Relaxed structures: InGa5As5Sb

Biaxial strain was applied to InGa5As5Sb in the (0001) plane. Positive strain is tensile. Indices refer to the conventional cell of the ordered crystal (P3m1). The atoms and the rest of the lattice relaxed, so that the only stress is the imposed one.

InGa5As5Sb (P3m1), -2.4% biaxial strain in the (0001) plane, relaxed in r2SCAN (VASP):
{"group": "P3m1", "cell": {"a": 4.004, "c": 20.57}, "sites": [["As", "1b", "1/3", "2/3", 0.4556], ["As", "1b", "1/3", "2/3", 0.7953], ["As", "1c", "2/3", "1/3", 0.2955], ["As", "1c", "2/3", "1/3", 0.6147], ["As", "1c", "2/3", "1/3", 0.9556], ["Ga", "1b", "1/3", "2/3", 0.3359], ["Ga", "1b", "1/3", "2/3", 0.9957], ["Ga", "1c", "2/3", "1/3", 0.1768], ["Ga", "1c", "2/3", "1/3", 0.4958], ["Ga", "1c", "2/3", "1/3", 0.8355], ["In", "1b", "1/3", "2/3", 0.6671], ["Sb", "1b", "1/3", "2/3", 0.1245]]}

InGa5As5Sb (P3m1), -2.4% biaxial strain in the (0001) plane, relaxed in LDA (VASP):
{"group": "P3m1", "cell": {"a": 3.959, "c": 20.363}, "sites": [["As", "1b", "1/3", "2/3", 0.4556], ["As", "1b", "1/3", "2/3", 0.7953], ["As", "1c", "2/3", "1/3", 0.2955], ["As", "1c", "2/3", "1/3", 0.6147], ["As", "1c", "2/3", "1/3", 0.9555], ["Ga", "1b", "1/3", "2/3", 0.3359], ["Ga", "1b", "1/3", "2/3", 0.9957], ["Ga", "1c", "2/3", "1/3", 0.1768], ["Ga", "1c", "2/3", "1/3", 0.4959], ["Ga", "1c", "2/3", "1/3", 0.8355], ["In", "1b", "1/3", "2/3", 0.6674], ["Sb", "1b", "1/3", "2/3", 0.1242]]}

InGa5As5Sb (P3m1), -1.2% biaxial strain in the (0001) plane, relaxed in r2SCAN (VASP):
{"group": "P3m1", "cell": {"a": 4.053, "c": 20.47}, "sites": [["As", "1b", "1/3", "2/3", 0.4561], ["As", "1b", "1/3", "2/3", 0.7955], ["As", "1c", "2/3", "1/3", 0.2958], ["As", "1c", "2/3", "1/3", 0.6153], ["As", "1c", "2/3", "1/3", 0.9559], ["Ga", "1b", "1/3", "2/3", 0.3355], ["Ga", "1b", "1/3", "2/3", 0.9953], ["Ga", "1c", "2/3", "1/3", 0.1762], ["Ga", "1c", "2/3", "1/3", 0.4956], ["Ga", "1c", "2/3", "1/3", 0.835], ["In", "1b", "1/3", "2/3", 0.6664], ["Sb", "1b", "1/3", "2/3", 0.1251]]}

InGa5As5Sb (P3m1), -1.2% biaxial strain in the (0001) plane, relaxed in LDA (VASP):
{"group": "P3m1", "cell": {"a": 4.008, "c": 20.253}, "sites": [["As", "1b", "1/3", "2/3", 0.4561], ["As", "1b", "1/3", "2/3", 0.7956], ["As", "1c", "2/3", "1/3", 0.2958], ["As", "1c", "2/3", "1/3", 0.6153], ["As", "1c", "2/3", "1/3", 0.9559], ["Ga", "1b", "1/3", "2/3", 0.3355], ["Ga", "1b", "1/3", "2/3", 0.9953], ["Ga", "1c", "2/3", "1/3", 0.1762], ["Ga", "1c", "2/3", "1/3", 0.4956], ["Ga", "1c", "2/3", "1/3", 0.835], ["In", "1b", "1/3", "2/3", 0.6668], ["Sb", "1b", "1/3", "2/3", 0.1248]]}

InGa5As5Sb (P3m1), +1.2% biaxial strain in the (0001) plane, relaxed in r2SCAN (VASP):
{"group": "P3m1", "cell": {"a": 4.151, "c": 20.281}, "sites": [["As", "1b", "1/3", "2/3", 0.457], ["As", "1b", "1/3", "2/3", 0.7959], ["As", "1c", "2/3", "1/3", 0.2964], ["As", "1c", "2/3", "1/3", 0.6166], ["As", "1c", "2/3", "1/3", 0.9564], ["Ga", "1b", "1/3", "2/3", 0.335], ["Ga", "1b", "1/3", "2/3", 0.9947], ["Ga", "1c", "2/3", "1/3", 0.1752], ["Ga", "1c", "2/3", "1/3", 0.4954], ["Ga", "1c", "2/3", "1/3", 0.8342], ["In", "1b", "1/3", "2/3", 0.6652], ["Sb", "1b", "1/3", "2/3", 0.126]]}

InGa5As5Sb (P3m1), +1.2% biaxial strain in the (0001) plane, relaxed in LDA (VASP):
{"group": "P3m1", "cell": {"a": 4.106, "c": 20.03}, "sites": [["As", "1b", "1/3", "2/3", 0.4573], ["As", "1b", "1/3", "2/3", 0.796], ["As", "1c", "2/3", "1/3", 0.297], ["As", "1c", "2/3", "1/3", 0.6165], ["As", "1c", "2/3", "1/3", 0.9564], ["Ga", "1b", "1/3", "2/3", 0.3351], ["Ga", "1b", "1/3", "2/3", 0.9942], ["Ga", "1c", "2/3", "1/3", 0.1757], ["Ga", "1c", "2/3", "1/3", 0.4949], ["Ga", "1c", "2/3", "1/3", 0.8337], ["In", "1b", "1/3", "2/3", 0.6653], ["Sb", "1b", "1/3", "2/3", 0.1257]]}

InGa5As5Sb (P3m1), +2.4% biaxial strain in the (0001) plane, relaxed in r2SCAN (VASP):
{"group": "P3m1", "cell": {"a": 4.2, "c": 20.191}, "sites": [["As", "1b", "1/3", "2/3", 0.4574], ["As", "1b", "1/3", "2/3", 0.7962], ["As", "1c", "2/3", "1/3", 0.2966], ["As", "1c", "2/3", "1/3", 0.6173], ["As", "1c", "2/3", "1/3", 0.9566], ["Ga", "1b", "1/3", "2/3", 0.3347], ["Ga", "1b", "1/3", "2/3", 0.9942], ["Ga", "1c", "2/3", "1/3", 0.1746], ["Ga", "1c", "2/3", "1/3", 0.4954], ["Ga", "1c", "2/3", "1/3", 0.8338], ["In", "1b", "1/3", "2/3", 0.6648], ["Sb", "1b", "1/3", "2/3", 0.1264]]}

InGa5As5Sb (P3m1), +2.4% biaxial strain in the (0001) plane, relaxed in LDA (VASP):
{"group": "P3m1", "cell": {"a": 4.154, "c": 19.927}, "sites": [["As", "1b", "1/3", "2/3", 0.4578], ["As", "1b", "1/3", "2/3", 0.7964], ["As", "1c", "2/3", "1/3", 0.2973], ["As", "1c", "2/3", "1/3", 0.6172], ["As", "1c", "2/3", "1/3", 0.9566], ["Ga", "1b", "1/3", "2/3", 0.3348], ["Ga", "1b", "1/3", "2/3", 0.9938], ["Ga", "1c", "2/3", "1/3", 0.1751], ["Ga", "1c", "2/3", "1/3", 0.4947], ["Ga", "1c", "2/3", "1/3", 0.8333], ["In", "1b", "1/3", "2/3", 0.6647], ["Sb", "1b", "1/3", "2/3", 0.1262]]}

InGa5As5Sb (P3m1), +2.4% biaxial strain in the (0001) plane, other dimensions held, relaxed in r2SCAN (VASP):
{"group": "P3m1", "cell": {"a": 4.2, "c": 20.373}, "sites": [["As", "1b", "1/3", "2/3", 0.4571], ["As", "1b", "1/3", "2/3", 0.7958], ["As", "1c", "2/3", "1/3", 0.2964], ["As", "1c", "2/3", "1/3", 0.6169], ["As", "1c", "2/3", "1/3", 0.9564], ["Ga", "1b", "1/3", "2/3", 0.335], ["Ga", "1b", "1/3", "2/3", 0.9946], ["Ga", "1c", "2/3", "1/3", 0.175], ["Ga", "1c", "2/3", "1/3", 0.4955], ["Ga", "1c", "2/3", "1/3", 0.834], ["In", "1b", "1/3", "2/3", 0.6648], ["Sb", "1b", "1/3", "2/3", 0.1264]]}

InGa5As5Sb (P3m1), +2.4% biaxial strain in the (0001) plane, other dimensions held, relaxed in LDA (VASP):
{"group": "P3m1", "cell": {"a": 4.154, "c": 20.145}, "sites": [["As", "1b", "1/3", "2/3", 0.4574], ["As", "1b", "1/3", "2/3", 0.796], ["As", "1c", "2/3", "1/3", 0.297], ["As", "1c", "2/3", "1/3", 0.6169], ["As", "1c", "2/3", "1/3", 0.9564], ["Ga", "1b", "1/3", "2/3", 0.3351], ["Ga", "1b", "1/3", "2/3", 0.9942], ["Ga", "1c", "2/3", "1/3", 0.1755], ["Ga", "1c", "2/3", "1/3", 0.495], ["Ga", "1c", "2/3", "1/3", 0.8336], ["In", "1b", "1/3", "2/3", 0.6649], ["Sb", "1b", "1/3", "2/3", 0.1261]]}
